Relaxed structures: Cu2Al

Films of Cu2Al with (001) faces were cut to different thicknesses. Each has the bulk's composition, and bare surfaces. The in-plane lattice was held at the bulk's, and all atoms relaxed.

Cu2Al (I41/amd), relaxed in r2SCAN:
{"group": "I4_1/amd", "origin": 2, "cell": {"a": 3.651, "c": 22.273}, "sites": [["Al", "8e", 0, 0.25, 0.7954], ["Cu", "8e", 0, 0.25, 0.125], ["Cu", "8e", 0, 0.25, 0.2909]]}

Cu2Al (I41/amd), relaxed in PBEsol:
{"group": "I4_1/amd", "origin": 2, "cell": {"a": 3.643, "c": 22.226}, "sites": [["Al", "8e", 0, 0.25, 0.7956], ["Cu", "8e", 0, 0.25, 0.1249], ["Cu", "8e", 0, 0.25, 0.291]]}

Cu2Al (I41/amd), relaxed in r2SCAN+D3(BJ)-ATM:
{"group": "I4_1/amd", "origin": 2, "cell": {"a": 3.637, "c": 22.186}, "sites": [["Al", "8e", 0, 0.25, 0.2954], ["Cu", "8e", 0, 0.25, 0.125], ["Cu", "8e", 0, 0.25, 0.7909]]}

The (001) surface of Cu2Al (I41/amd), 5.6 Å film, relaxed in r2SCAN:
6
Lattice="3.6513 0 0 0 3.6513 0 0 0 16.7334" pbc="T T F"
Al 1.826 0 6.589
Cu 0 1.826 6.637
Cu 0 0 8.367
Cu 1.826 1.826 8.367
Al 1.826 0 10.144
Cu 0 1.826 10.097

The (001) surface of Cu2Al (I41/amd), 5.6 Å film, relaxed in PBEsol:
6
Lattice="3.6429 0 0 0 3.6429 0 0 0 16.7334" pbc="T T F"
Al 1.821 0 6.575
Cu 0 1.821 6.647
Cu 0 0 8.367
Cu 1.821 1.821 8.367
Cu 0 1.821 10.087
Al 1.821 0 10.158

The (001) surface of Cu2Al (I41/amd), 5.6 Å film, relaxed in r2SCAN+D3(BJ)-ATM:
6
Lattice="3.637 0 0 0 3.637 0 0 0 16.7334" pbc="T T F"
Al 1.819 0 6.583
Cu 0 1.819 6.634
Cu 0 0 8.367
Cu 1.819 1.819 8.367
Cu 0 1.819 10.099
Al 1.819 0 10.151

The (001) surface of Cu2Al (I41/amd), 11.1 Å film, relaxed in r2SCAN:
12
Lattice="3.6513 0 0 0 3.6513 0 0 0 22.2898" pbc="T T F"
Al 1.826 0 6.541
Cu 0 1.826 6.598
Cu 0 0 8.366
Cu 1.826 1.826 8.367
Al 1.826 0 10.133
Cu 0 1.826 10.244
Cu 1.826 1.826 12.046
Al 0 0 12.157
Cu 1.826 0 13.924
Cu 0 1.826 13.922
Al 0 0 15.748
Cu 1.826 1.826 15.691

The (001) surface of Cu2Al (I41/amd), 11.1 Å film, relaxed in PBEsol:
12
Lattice="3.6429 0 0 0 3.6429 0 0 0 22.2898" pbc="T T F"
Al 1.821 0 6.54
Cu 0 1.821 6.615
Cu 0 0 8.372
Cu 1.821 1.821 8.371
Al 1.821 0 10.131
Cu 0 1.821 10.243
Cu 1.821 1.821 12.046
Al 0 0 12.159
Cu 1.821 0 13.918
Cu 0 1.821 13.919
Al 0 0 15.75
Cu 1.821 1.821 15.675

The (001) surface of Cu2Al (I41/amd), 11.1 Å film, relaxed in r2SCAN+D3(BJ)-ATM:
12
Lattice="3.637 0 0 0 3.637 0 0 0 22.2898" pbc="T T F"
Al 1.819 0 6.544
Cu 0 1.819 6.605
Cu 0 0 8.374
Cu 1.819 1.819 8.376
Al 1.819 0 10.137
Cu 0 1.819 10.247
Cu 1.819 1.819 12.043
Al 0 0 12.152
Cu 1.819 0 13.915
Cu 0 1.819 13.914
Al 0 0 15.745
Cu 1.819 1.819 15.685

The (001) surface of Cu2Al (I41/amd), 16.7 Å film, relaxed in r2SCAN:
18
Lattice="3.6513 0 0 0 3.6513 0 0 0 27.8461" pbc="T T F"
Al 1.826 0 6.509
Cu 0 1.826 6.571
Cu 0 0 8.344
Cu 1.826 1.826 8.343
Al 1.826 0 10.111
Cu 0 1.826 10.221
Cu 1.826 1.826 12.042
Al 0 0 12.141
Cu 1.826 0 13.923
Cu 0 1.826 13.923
Al 0 0 15.705
Cu 1.826 1.826 15.804
Cu 1.826 0 17.625
Al 0 1.826 17.735
Cu 0 0 19.502
Cu 1.826 1.826 19.503
Cu 1.826 0 21.275
Al 0 1.826 21.337

The (001) surface of Cu2Al (I41/amd), 16.7 Å film, relaxed in PBEsol:
18
Lattice="3.6429 0 0 0 3.6429 0 0 0 27.8461" pbc="T T F"
Al 1.821 0 6.512
Cu 0 1.821 6.593
Cu 0 0 8.355
Cu 1.821 1.821 8.352
Al 1.821 0 10.115
Cu 0 1.821 10.225
Cu 1.821 1.821 12.048
Al 0 0 12.149
Cu 1.821 0 13.92
Cu 0 1.821 13.926
Al 0 0 15.697
Cu 1.821 1.821 15.798
Cu 1.821 0 17.621
Al 0 1.821 17.731
Cu 0 0 19.491
Cu 1.821 1.821 19.494
Cu 1.821 0 21.253
Al 0 1.821 21.334

The (001) surface of Cu2Al (I41/amd), 16.7 Å film, relaxed in r2SCAN+D3(BJ)-ATM:
18
Lattice="3.637 0 0 0 3.637 0 0 0 27.8461" pbc="T T F"
Al 1.819 0 6.524
Cu 0 1.819 6.59
Cu 0 0 8.364
Cu 1.819 1.819 8.363
Al 1.819 0 10.126
Cu 0 1.819 10.234
Cu 1.819 1.819 12.049
Al 0 0 12.147
Cu 1.819 0 13.923
Cu 0 1.819 13.924
Al 0 0 15.699
Cu 1.819 1.819 15.797
Cu 1.819 0 17.612
Al 0 1.819 17.72
Cu 0 0 19.482
Cu 1.819 1.819 19.483
Cu 1.819 0 21.256
Al 0 1.819 21.322

The (001) surface of Cu2Al (I41/amd), 22.2 Å film, relaxed in r2SCAN:
24
Lattice="3.6513 0 0 0 3.6513 0 0 0 33.4025" pbc="T T F"
Al 1.826 0 6.56
Cu 0 1.826 6.618
Cu 0 0 8.378
Cu 1.826 1.826 8.378
Al 1.826 0 10.139
Cu 0 1.826 10.243
Cu 1.826 1.826 12.052
Al 0 0 12.153
Cu 1.826 0 13.927
Cu 0 1.826 13.926
Al 0 0 15.694
Cu 1.826 1.826 15.788
Cu 1.826 0 17.615
Al 0 1.826 17.709
Cu 0 0 19.477
Cu 1.826 1.826 19.476
Al 0 1.826 21.25
Cu 1.826 0 21.35
Cu 0 0 23.16
Al 1.826 1.826 23.263
Cu 1.826 0 25.024
Cu 0 1.826 25.024
Cu 0 0 26.784
Al 1.826 1.826 26.842

The (001) surface of Cu2Al (I41/amd), 22.2 Å film, relaxed in PBEsol:
24
Lattice="3.6429 0 0 0 3.6429 0 0 0 33.4025" pbc="T T F"
Al 1.821 0 6.572
Cu 0 1.821 6.646
Cu 0 0 8.396
Cu 1.821 1.821 8.394
Al 1.821 0 10.149
Cu 0 1.821 10.254
Cu 1.821 1.821 12.064
Al 0 0 12.166
Cu 1.821 0 13.931
Cu 0 1.821 13.934
Al 0 0 15.693
Cu 1.821 1.821 15.787
Cu 1.821 0 17.615
Al 0 1.821 17.71
Cu 0 0 19.469
Cu 1.821 1.821 19.472
Al 0 1.821 21.237
Cu 1.821 0 21.338
Cu 0 0 23.148
Al 1.821 1.821 23.253
Cu 1.821 0 25.008
Cu 0 1.821 25.006
Cu 0 0 26.756
Al 1.821 1.821 26.83

The (001) surface of Cu2Al (I41/amd), 22.2 Å film, relaxed in r2SCAN+D3(BJ)-ATM:
24
Lattice="3.637 0 0 0 3.637 0 0 0 33.4025" pbc="T T F"
Al 1.819 0 6.588
Cu 0 1.819 6.648
Cu 0 0 8.409
Cu 1.819 1.819 8.409
Al 1.819 0 10.165
Cu 0 1.819 10.267
Cu 1.819 1.819 12.071
Al 0 0 12.17
Cu 1.819 0 13.937
Cu 0 1.819 13.937
Al 0 0 15.699
Cu 1.819 1.819 15.791
Cu 1.819 0 17.611
Al 0 1.819 17.704
Cu 0 0 19.465
Cu 1.819 1.819 19.465
Al 0 1.819 21.233
Cu 1.819 0 21.332
Cu 0 0 23.135
Al 1.819 1.819 23.237
Cu 1.819 0 24.993
Cu 0 1.819 24.993
Cu 0 0 26.754
Al 1.819 1.819 26.815
